Relaxed structures: Zn8SSe7

One point defect at a time was put into Zn8SSe7: S-on-Se antisite (site 1 of 7); Se vacancy (site 5 of 7); S-on-Se antisite (site 7 of 7). The perfect cell has 48 atoms. Its lattice was held, and the atoms relaxed.

Zn8SSe7 (R3m), relaxed in HSE06:
{"group": "R3m", "cell": {"a": 4.008, "c": 78.496}, "sites": [["S", "3a", 0, 0, 0.4064], ["Se", "3a", 0, 0, 0.0324], ["Se", "3a", 0, 0, 0.1554], ["Se", "3a", 0, 0, 0.2816], ["Se", "3a", 0, 0, 0.5308], ["Se", "3a", 0, 0, 0.657], ["Se", "3a", 0, 0, 0.78], ["Se", "3a", 0, 0, 0.9062], ["Zn", "3a", 0, 0, 0.001], ["Zn", "3a", 0, 0, 0.124], ["Zn", "3a", 0, 0, 0.2502], ["Zn", "3a", 0, 0, 0.3765], ["Zn", "3a", 0, 0, 0.4994], ["Zn", "3a", 0, 0, 0.6256], ["Zn", "3a", 0, 0, 0.7486], ["Zn", "3a", 0, 0, 0.8748]]}

Zn8SSe7 (R3m), relaxed in r2SCAN+D3(BJ)-ATM:
{"group": "R3m", "cell": {"a": 3.965, "c": 77.739}, "sites": [["S", "3a", 0, 0, 0.5936], ["Se", "3a", 0, 0, 0.0938], ["Se", "3a", 0, 0, 0.22], ["Se", "3a", 0, 0, 0.343], ["Se", "3a", 0, 0, 0.4692], ["Se", "3a", 0, 0, 0.7184], ["Se", "3a", 0, 0, 0.8446], ["Se", "3a", 0, 0, 0.9676], ["Zn", "3a", 0, 0, 0.1252], ["Zn", "3a", 0, 0, 0.2515], ["Zn", "3a", 0, 0, 0.3744], ["Zn", "3a", 0, 0, 0.5006], ["Zn", "3a", 0, 0, 0.6235], ["Zn", "3a", 0, 0, 0.7498], ["Zn", "3a", 0, 0, 0.876], ["Zn", "3a", 0, 0, 0.999]]}

A neutral S-on-Se antisite (site 1 of 7) in Zn8SSe7 (R3m), 48-atom cell, relaxed in HSE06:
48
Lattice="0 6.9414 0 6.0114 -3.4707 0 -2.0038 -1.1569 -26.1653" pbc="T T T"
Se 4.008 -2.314 -25.416
Se 2.004 1.157 -25.416
S 0 4.628 -25.41
Zn 4.008 -2.314 -22.954
Zn 2.004 1.157 -22.954
Zn 0 4.628 -23.036
Se 0 -0.014 -22.138
Se 4.02 0.007 -22.138
Se 1.991 3.478 -22.138
Zn 0 -0.009 -19.667
Zn 4.015 0.004 -19.667
Zn 1.996 3.475 -19.667
Se 2.008 -1.154 -18.825
Se 0 2.308 -18.825
Se 4.003 2.316 -18.825
Zn 2.005 -1.156 -16.354
Zn 0 2.313 -16.354
Zn 4.007 2.314 -16.354
Se 4.008 -2.314 -15.511
Se 2.004 1.157 -15.511
Se 0 4.628 -15.514
Zn 4.008 -2.314 -13.041
Zn 2.004 1.157 -13.041
Zn 0 4.628 -13.043
Se 0 0 -12.199
Se 4.008 0 -12.199
Se 2.004 3.471 -12.199
Zn 0.001 -0.001 -9.729
Zn 4.007 0 -9.729
Zn 2.004 3.471 -9.729
Se 2.004 -1.157 -8.885
Se 0 2.314 -8.889
Se 4.008 2.314 -8.889
Zn 2.004 -1.157 -6.408
Zn 0 2.314 -6.413
Zn 4.008 2.314 -6.413
S 4.01 -2.315 -5.713
S 2.004 1.159 -5.713
S -0.002 4.626 -5.713
Zn 4.01 -2.315 -3.358
Zn 2.004 1.16 -3.358
Zn -0.002 4.626 -3.358
Se 0.007 -0.004 -2.511
Se 4 -0.004 -2.511
Se 2.004 3.479 -2.511
Zn 0.065 -0.038 -0.038
Zn 3.942 -0.038 -0.038
Zn 2.004 3.546 -0.038

A neutral S-on-Se antisite (site 1 of 7) in Zn8SSe7 (R3m), 48-atom cell, relaxed in PBEsol:
48
Lattice="0 6.8572 0 5.9385 -3.4286 0 -1.9795 -1.1429 -25.8672" pbc="T T T"
Se 3.959 -2.286 -25.129
Se 1.979 1.143 -25.129
S 0 4.571 -25.123
Zn 0 4.571 -22.781
Zn 3.959 -2.286 -22.695
Zn 1.979 1.143 -22.695
Se 0 -0.015 -21.887
Se 3.972 0.008 -21.887
Se 1.966 3.436 -21.887
Zn 0 -0.009 -19.446
Zn 3.967 0.005 -19.446
Zn 1.972 3.433 -19.446
Se 1.985 -1.14 -18.61
Se 0 2.28 -18.611
Se 3.954 2.289 -18.611
Zn 1.981 -1.142 -16.169
Zn 0 2.284 -16.169
Zn 3.958 2.286 -16.169
Se 3.959 -2.286 -15.332
Se 1.98 1.143 -15.332
Se 0 4.571 -15.336
Zn 3.959 -2.286 -12.891
Zn 1.98 1.143 -12.891
Zn 0 4.571 -12.894
Se 0 -0.001 -12.057
Se 3.959 0 -12.057
Se 1.979 3.429 -12.057
Zn 0.001 -0.001 -9.616
Zn 3.959 0 -9.616
Zn 1.979 3.43 -9.616
Se 1.98 -1.143 -8.779
Se 0 2.286 -8.783
Se 3.959 2.286 -8.783
Zn 1.979 -1.143 -6.328
Zn 0 2.286 -6.334
Zn 3.959 2.286 -6.334
S 3.961 -2.287 -5.65
S 1.979 1.145 -5.65
S -0.002 4.57 -5.65
Zn 3.962 -2.287 -3.324
Zn 1.979 1.146 -3.324
Zn -0.003 4.57 -3.324
Se 0.007 -0.004 -2.483
Se 3.952 -0.004 -2.483
Se 1.979 3.437 -2.483
Zn 0.068 -0.039 -0.039
Zn 3.891 -0.039 -0.038
Zn 1.979 3.507 -0.039

A neutral S-on-Se antisite (site 1 of 7) in Zn8SSe7 (R3m), 48-atom cell, relaxed in r2SCAN:
48
Lattice="0 6.8947 0 5.971 -3.4473 0 -1.9903 -1.1491 -26.0225" pbc="T T T"
Se 3.981 -2.298 -25.277
Se 1.99 1.149 -25.277
S 0 4.596 -25.272
Zn 0 4.596 -22.914
Zn 3.981 -2.298 -22.83
Zn 1.99 1.149 -22.83
Se 0 -0.015 -22.017
Se 3.993 0.007 -22.017
Se 1.978 3.455 -22.017
Zn 0 -0.009 -19.561
Zn 3.988 0.004 -19.561
Zn 1.983 3.452 -19.561
Se 1.995 -1.146 -18.722
Se 0 2.293 -18.722
Se 3.976 2.301 -18.722
Zn 1.991 -1.148 -16.266
Zn 0 2.297 -16.266
Zn 3.98 2.299 -16.266
Se 3.981 -2.298 -15.425
Se 1.99 1.149 -15.425
Se 0 4.596 -15.429
Zn 3.981 -2.298 -12.97
Zn 1.99 1.149 -12.97
Zn 0 4.596 -12.972
Se 0 -0.001 -12.131
Se 3.981 0 -12.131
Se 1.99 3.448 -12.131
Zn 0.001 -0.001 -9.676
Zn 3.98 0 -9.676
Zn 1.99 3.448 -9.676
Se 1.99 -1.149 -8.835
Se 0 2.298 -8.839
Se 3.981 2.298 -8.839
Zn 1.99 -1.149 -6.371
Zn 0 2.298 -6.377
Zn 3.981 2.298 -6.377
S 3.983 -2.3 -5.681
S 1.99 1.152 -5.681
S -0.002 4.595 -5.681
Zn 3.983 -2.3 -3.342
Zn 1.99 1.152 -3.342
Zn -0.003 4.595 -3.342
Se 0.008 -0.004 -2.497
Se 3.973 -0.004 -2.497
Se 1.99 3.456 -2.497
Zn 0.066 -0.038 -0.039
Zn 3.914 -0.038 -0.039
Zn 1.99 3.524 -0.039

A neutral S-on-Se antisite (site 1 of 7) in Zn8SSe7 (R3m), 48-atom cell, relaxed in r2SCAN+D3(BJ)-ATM:
48
Lattice="0 6.8679 0 5.9478 -3.434 0 -1.9826 -1.1447 -25.913" pbc="T T T"
Se 3.965 -2.289 -25.172
Se 1.983 1.145 -25.172
S 0 4.579 -25.166
Zn 0 4.579 -22.818
Zn 3.965 -2.289 -22.734
Zn 1.983 1.145 -22.734
Se 0 -0.015 -21.925
Se 3.978 0.008 -21.925
Se 1.969 3.442 -21.925
Zn 0 -0.009 -19.479
Zn 3.973 0.004 -19.479
Zn 1.975 3.438 -19.479
Se 1.988 -1.142 -18.643
Se 0 2.284 -18.643
Se 3.96 2.292 -18.643
Zn 1.984 -1.144 -16.197
Zn 0 2.288 -16.198
Zn 3.964 2.29 -16.198
Se 3.965 -2.289 -15.36
Se 1.983 1.145 -15.36
Se 0 4.579 -15.364
Zn 3.965 -2.289 -12.915
Zn 1.983 1.145 -12.915
Zn 0 4.579 -12.917
Se 0 -0.001 -12.08
Se 3.965 0 -12.08
Se 1.982 3.434 -12.08
Zn 0.001 -0.001 -9.634
Zn 3.965 0 -9.634
Zn 1.982 3.435 -9.634
Se 1.983 -1.145 -8.797
Se 0 2.289 -8.801
Se 3.965 2.289 -8.801
Zn 1.983 -1.145 -6.343
Zn 0 2.289 -6.349
Zn 3.965 2.289 -6.349
S 3.967 -2.291 -5.659
S 1.983 1.147 -5.659
S -0.002 4.577 -5.659
Zn 3.968 -2.291 -3.328
Zn 1.983 1.148 -3.328
Zn -0.003 4.577 -3.328
Se 0.008 -0.004 -2.487
Se 3.958 -0.004 -2.487
Se 1.983 3.443 -2.487
Zn 0.066 -0.038 -0.038
Zn 3.899 -0.038 -0.038
Zn 1.983 3.51 -0.038

A neutral Se vacancy (site 5 of 7) in Zn8SSe7 (R3m), 48-atom cell, relaxed in HSE06:
47
Lattice="0 6.9414 0 6.0114 -3.4707 0 -2.0038 -1.1569 -26.1653" pbc="T T T"
Se 3.99 -2.324 -25.407
Se 1.983 1.148 -25.405
Se -0.018 4.614 -25.405
Zn 4.031 -2.3 -22.925
Zn 2.025 1.174 -22.92
Zn 0.025 4.637 -22.92
Se 0.025 0.012 -22.06
Se 4.031 0.016 -22.06
Se 2.037 3.49 -22.049
Zn 0.064 0.023 -19.578
Zn 4.06 0.044 -19.578
Zn 2.089 3.52 -19.56
Se 0.073 2.356 -18.757
Se 2.067 -1.104 -18.682
Se 4.085 2.342 -18.682
Zn 0.156 2.404 -16.304
Zn 2.058 -1.048 -16.18
Zn 4.129 2.306 -16.18
Se 4.115 -2.252 -15.498
Se 2.087 1.276 -15.285
Se 0.144 4.641 -15.285
Zn 4.447 -2.06 -13.133
Zn 1.901 1.669 -12.733
Zn 0.392 4.283 -12.733
Se 0.114 -0.055 -12.2
Se 4.017 0.126 -12.2
Zn 1.787 3.346 -10.237
Zn -0.138 -0.066 -9.753
Zn 3.881 -0.086 -9.753
Se 1.869 -1.327 -9.065
Se 3.793 2.282 -9.065
Se -0.096 2.258 -8.986
Zn 1.9 -1.26 -6.565
Zn 3.866 2.275 -6.565
Zn -0.079 2.268 -6.512
S 3.916 -2.367 -5.818
S 1.907 1.075 -5.827
S -0.119 4.585 -5.827
Zn 3.938 -2.354 -3.454
Zn 1.939 1.109 -3.461
Zn -0.074 4.596 -3.461
Se -0.064 -0.035 -2.584
Se 3.945 -0.038 -2.584
Se 1.935 3.431 -2.597
Zn 3.985 -0.012 -0.101
Zn 1.98 3.457 -0.112
Zn 5.989 3.457 -0.101

A neutral Se vacancy (site 5 of 7) in Zn8SSe7 (R3m), 48-atom cell, relaxed in PBEsol:
47
Lattice="0 6.8572 0 5.9385 -3.4286 0 -1.9795 -1.1429 -25.8672" pbc="T T T"
Se 3.941 -2.296 -25.119
Se 1.957 1.134 -25.115
Se -0.019 4.556 -25.115
Zn 3.98 -2.273 -22.664
Zn 1.997 1.16 -22.657
Zn 0.024 4.578 -22.657
Se 0.022 0.01 -21.802
Se 3.979 0.014 -21.802
Se 2.012 3.447 -21.786
Zn 0.061 0.021 -19.347
Zn 4.008 0.042 -19.347
Zn 2.066 3.479 -19.323
Se 0.072 2.327 -18.533
Se 2.039 -1.088 -18.449
Se 4.036 2.31 -18.449
Zn 0.161 2.379 -16.106
Zn 2.031 -1.028 -15.974
Zn 4.084 2.273 -15.974
Se 4.068 -2.223 -15.321
Se 2.064 1.267 -15.074
Se 0.15 4.582 -15.074
Zn 4.411 -2.025 -12.978
Zn 1.871 1.696 -12.55
Zn 0.424 4.201 -12.55
Se 0.136 -0.06 -12.058
Se 3.975 0.148 -12.058
Zn 1.753 3.298 -10.205
Zn -0.147 -0.071 -9.64
Zn 3.824 -0.091 -9.64
Se 1.837 -1.335 -8.981
Se 3.721 2.258 -8.981
Se -0.089 2.234 -8.898
Zn 1.876 -1.25 -6.505
Zn 3.814 2.25 -6.505
Zn -0.075 2.242 -6.449
S 3.871 -2.337 -5.768
S 1.882 1.056 -5.777
S -0.124 4.531 -5.777
Zn 3.891 -2.325 -3.431
Zn 1.916 1.093 -3.439
Zn -0.075 4.541 -3.439
Se -0.064 -0.035 -2.561
Se 3.897 -0.038 -2.561
Se 1.91 3.389 -2.58
Zn 3.935 -0.012 -0.106
Zn 1.956 3.415 -0.122
Zn 5.916 3.414 -0.106

A neutral Se vacancy (site 5 of 7) in Zn8SSe7 (R3m), 48-atom cell, relaxed in r2SCAN:
47
Lattice="0 6.8947 0 5.971 -3.4473 0 -1.9903 -1.1491 -26.0225" pbc="T T T"
Se 3.963 -2.309 -25.268
Se 1.969 1.141 -25.265
Se -0.018 4.582 -25.265
Zn 4.004 -2.285 -22.801
Zn 2.01 1.167 -22.794
Zn 0.025 4.605 -22.794
Se 0.025 0.012 -21.935
Se 4.003 0.015 -21.935
Se 2.024 3.467 -21.922
Zn 0.064 0.023 -19.468
Zn 4.032 0.044 -19.468
Zn 2.078 3.498 -19.446
Se 2.053 -1.094 -18.57
Se 0.074 2.341 -18.649
Se 4.059 2.325 -18.57
Zn 0.161 2.391 -16.21
Zn 2.044 -1.036 -16.081
Zn 4.106 2.288 -16.081
Se 4.09 -2.235 -15.412
Se 2.075 1.272 -15.183
Se 0.149 4.609 -15.183
Zn 4.429 -2.04 -13.062
Zn 1.88 1.692 -12.639
Zn 0.415 4.23 -12.639
Se 0.121 -0.054 -12.13
Se 3.994 0.131 -12.13
Zn 1.766 3.318 -10.242
Zn -0.144 -0.069 -9.697
Zn 3.849 -0.09 -9.697
Se 1.85 -1.332 -9.026
Se 3.752 2.268 -9.026
Se -0.093 2.245 -8.944
Zn 1.885 -1.257 -6.539
Zn -0.077 2.254 -6.483
Zn 3.835 2.261 -6.539
S 3.89 -2.351 -5.793
S 1.892 1.063 -5.802
S -0.123 4.555 -5.802
Zn 1.925 1.099 -3.451
Zn -0.076 4.565 -3.451
Zn 3.911 -2.338 -3.443
Se -0.065 -0.036 -2.572
Se 3.918 -0.038 -2.572
Se 1.921 3.407 -2.589
Zn 3.957 -0.012 -0.104
Zn 1.966 3.434 -0.118
Zn 5.949 3.433 -0.104

A neutral Se vacancy (site 5 of 7) in Zn8SSe7 (R3m), 48-atom cell, relaxed in r2SCAN+D3(BJ)-ATM:
47
Lattice="0 6.8679 0 5.9478 -3.434 0 -1.9826 -1.1447 -25.913" pbc="T T T"
Se 3.947 -2.3 -25.162
Se 1.961 1.136 -25.158
Se -0.018 4.564 -25.158
Zn 3.986 -2.277 -22.704
Zn 2 1.162 -22.697
Zn 0.023 4.585 -22.697
Se 0.022 0.01 -21.841
Se 3.984 0.014 -21.841
Se 2.014 3.452 -21.826
Zn 0.059 0.02 -19.384
Zn 4.012 0.041 -19.384
Zn 2.066 3.482 -19.36
Se 0.068 2.329 -18.566
Se 2.04 -1.092 -18.486
Se 4.04 2.312 -18.486
Zn 0.154 2.378 -16.136
Zn 2.031 -1.032 -16.008
Zn 4.087 2.275 -16.008
Se 4.067 -2.231 -15.342
Se 2.064 1.266 -15.111
Se 0.146 4.588 -15.111
Zn 4.396 -2.041 -12.996
Zn 1.879 1.693 -12.58
Zn 0.423 4.215 -12.58
Se 0.124 -0.055 -12.08
Se 3.979 0.135 -12.08
Zn 1.765 3.308 -10.225
Zn -0.14 -0.067 -9.654
Zn 3.837 -0.087 -9.654
Se 1.847 -1.331 -8.993
Se 3.735 2.265 -8.993
Se -0.082 2.242 -8.912
Zn 1.882 -1.251 -6.516
Zn -0.071 2.248 -6.46
Zn 3.823 2.255 -6.516
S 3.88 -2.339 -5.774
S 1.889 1.059 -5.783
S -0.121 4.54 -5.783
Zn 3.899 -2.327 -3.432
Zn 1.921 1.096 -3.44
Zn -0.073 4.549 -3.44
Se -0.062 -0.034 -2.563
Se 3.905 -0.037 -2.563
Se 1.915 3.395 -2.581
Zn 3.942 -0.012 -0.105
Zn 1.959 3.42 -0.12
Zn 5.926 3.42 -0.105

A neutral S-on-Se antisite (site 7 of 7) in Zn8SSe7 (R3m), 48-atom cell, relaxed in HSE06:
48
Lattice="0 6.9414 0 6.0114 -3.4707 0 -2.0038 -1.1569 -26.1653" pbc="T T T"
Se 4.021 -2.306 -25.44
Se 1.991 1.164 -25.44
Se 0 4.613 -25.44
Zn 4.015 -2.309 -22.97
Zn 1.996 1.161 -22.97
Zn 0 4.619 -22.97
Se 0 -0.006 -22.127
Se 4.003 0.003 -22.127
Se 2.009 3.473 -22.127
Zn 0 -0.001 -19.657
Zn 4.007 0.001 -19.657
Zn 2.005 3.471 -19.656
Se 2.004 -1.157 -18.813
Se 0 2.314 -18.816
Se 4.008 2.314 -18.813
Zn 2.004 -1.157 -16.343
Zn 0 2.314 -16.345
Zn 4.008 2.314 -16.343
Se 4.008 -2.314 -15.501
Se 2.003 1.157 -15.501
Se 0 4.627 -15.501
Zn 4.007 -2.314 -13.03
Zn 2.004 1.158 -13.03
Zn 0.001 4.627 -13.03
Se 0 0 -12.19
Se 4.007 0 -12.19
Se 2.004 3.471 -12.185
Zn 0 0 -9.72
Zn 4.008 0 -9.72
Zn 2.004 3.471 -9.713
Se 2.004 -1.154 -8.877
Se -0.002 2.312 -8.877
Se 4.01 2.312 -8.877
Zn 2.004 -1.153 -6.401
Zn -0.003 2.312 -6.401
Zn 4.011 2.312 -6.401
S 3.998 -2.319 -5.701
S 2.004 1.168 -5.701
S 0.009 4.622 -5.701
Zn 3.944 -2.351 -3.345
Zn 2.004 1.231 -3.345
Zn 0.064 4.591 -3.345
Se 0 0 -2.55
Se 4.008 0 -2.55
S 2.004 3.471 -2.549
Zn 2.004 3.471 -0.176
Zn 0 0 -0.09
Zn 4.008 0 -0.09

A neutral S-on-Se antisite (site 7 of 7) in Zn8SSe7 (R3m), 48-atom cell, relaxed in PBEsol:
48
Lattice="0 6.8572 0 5.9385 -3.4286 0 -1.9795 -1.1429 -25.8672" pbc="T T T"
Se 3.973 -2.278 -25.153
Se 1.965 1.151 -25.153
Se 0 4.555 -25.153
Zn 3.967 -2.281 -22.711
Zn 1.971 1.148 -22.711
Zn 0 4.562 -22.711
Se 0 -0.006 -21.876
Se 3.953 0.003 -21.876
Se 1.985 3.432 -21.876
Zn 0 -0.001 -19.435
Zn 3.958 0.001 -19.435
Zn 1.981 3.429 -19.434
Se 1.98 -1.143 -18.598
Se 0 2.286 -18.602
Se 3.959 2.286 -18.598
Zn 1.98 -1.143 -16.157
Zn 0 2.286 -16.16
Zn 3.959 2.286 -16.157
Se 3.959 -2.286 -15.322
Se 1.979 1.144 -15.322
Se 0 4.571 -15.322
Zn 3.958 -2.286 -12.881
Zn 1.979 1.144 -12.881
Zn 0.001 4.571 -12.881
Se 0 0 -12.048
Se 3.959 0 -12.048
Se 1.98 3.429 -12.042
Zn 0 0 -9.607
Zn 3.959 0 -9.607
Zn 1.98 3.429 -9.599
Se 1.98 -1.14 -8.771
Se -0.003 2.284 -8.771
Se 3.962 2.284 -8.771
Zn 1.979 -1.139 -6.321
Zn -0.004 2.284 -6.321
Zn 3.963 2.284 -6.321
S 3.95 -2.291 -5.638
S 1.979 1.154 -5.638
S 0.009 4.566 -5.638
Zn 3.893 -2.324 -3.309
Zn 1.979 1.219 -3.309
Zn 0.066 4.533 -3.309
Se 0 0 -2.525
Se 3.959 0 -2.525
S 1.979 3.429 -2.523
Zn 1.979 3.429 -0.182
Zn 0 0 -0.092
Zn 3.959 0 -0.092

A neutral S-on-Se antisite (site 7 of 7) in Zn8SSe7 (R3m), 48-atom cell, relaxed in r2SCAN:
48
Lattice="0 6.8947 0 5.971 -3.4473 0 -1.9903 -1.1491 -26.0225" pbc="T T T"
Se 3.994 -2.291 -25.302
Se 1.977 1.157 -25.302
Se 0 4.581 -25.302
Zn 3.988 -2.294 -22.846
Zn 1.982 1.154 -22.846
Zn 0 4.587 -22.846
Se 0 -0.006 -22.006
Se 3.976 0.003 -22.006
Se 1.995 3.45 -22.006
Zn 0 -0.001 -19.551
Zn 3.98 0.001 -19.551
Zn 1.991 3.448 -19.55
Se 1.99 -1.149 -18.71
Se 0 2.298 -18.713
Se 3.981 2.298 -18.71
Zn 1.99 -1.149 -16.254
Zn 0 2.298 -16.257
Zn 3.981 2.298 -16.254
Se 3.981 -2.298 -15.416
Se 1.99 1.15 -15.416
Se 0 4.596 -15.416
Zn 3.98 -2.299 -12.96
Zn 1.99 1.15 -12.96
Zn 0.001 4.596 -12.96
Se 0 0 -12.122
Se 3.981 0 -12.122
Se 1.99 3.447 -12.117
Zn 0 0 -9.667
Zn 3.981 0 -9.667
Zn 1.99 3.447 -9.659
Se 1.99 -1.146 -8.826
Se -0.002 2.297 -8.826
Se 3.983 2.297 -8.826
Zn 1.99 -1.145 -6.364
Zn -0.003 2.296 -6.364
Zn 3.984 2.296 -6.364
S 3.971 -2.304 -5.67
S 1.99 1.16 -5.67
S 0.01 4.591 -5.67
Zn 3.916 -2.336 -3.328
Zn 1.99 1.224 -3.328
Zn 0.065 4.559 -3.328
Se 0 0 -2.537
Se 3.981 0 -2.537
S 1.99 3.447 -2.536
Zn 1.99 3.447 -0.178
Zn 0 0 -0.09
Zn 3.981 0 -0.09

A neutral S-on-Se antisite (site 7 of 7) in Zn8SSe7 (R3m), 48-atom cell, relaxed in r2SCAN+D3(BJ)-ATM:
48
Lattice="0 6.8679 0 5.9478 -3.434 0 -1.9826 -1.1447 -25.913" pbc="T T T"
Se 3.979 -2.281 -25.195
Se 1.969 1.153 -25.195
Se 0 4.563 -25.195
Zn 3.973 -2.285 -22.75
Zn 1.975 1.149 -22.75
Zn 0 4.569 -22.75
Se 0 -0.006 -21.914
Se 3.96 0.003 -21.914
Se 1.988 3.437 -21.914
Zn 0 -0.001 -19.468
Zn 3.964 0.001 -19.468
Zn 1.984 3.435 -19.468
Se 1.983 -1.145 -18.631
Se 0 2.289 -18.635
Se 3.965 2.289 -18.631
Zn 1.983 -1.144 -16.186
Zn 0 2.289 -16.188
Zn 3.965 2.289 -16.186
Se 3.965 -2.289 -15.35
Se 1.982 1.145 -15.35
Se 0 4.578 -15.35
Zn 3.964 -2.29 -12.905
Zn 1.982 1.146 -12.905
Zn 0.001 4.578 -12.905
Se 0 0 -12.071
Se 3.965 0 -12.071
Se 1.983 3.434 -12.065
Zn 0 0 -9.626
Zn 3.965 0 -9.626
Zn 1.983 3.434 -9.618
Se 1.983 -1.142 -8.788
Se -0.003 2.288 -8.788
Se 3.968 2.288 -8.788
Zn 1.983 -1.14 -6.336
Zn -0.004 2.287 -6.336
Zn 3.969 2.287 -6.336
S 3.956 -2.295 -5.647
S 1.983 1.156 -5.647
S 0.01 4.573 -5.647
Zn 3.9 -2.327 -3.314
Zn 1.983 1.219 -3.314
Zn 0.065 4.541 -3.314
Se 0 0 -2.527
Se 3.965 0 -2.527
S 1.983 3.434 -2.526
Zn 1.983 3.434 -0.179
Zn 0 0 -0.09
Zn 3.965 0 -0.09
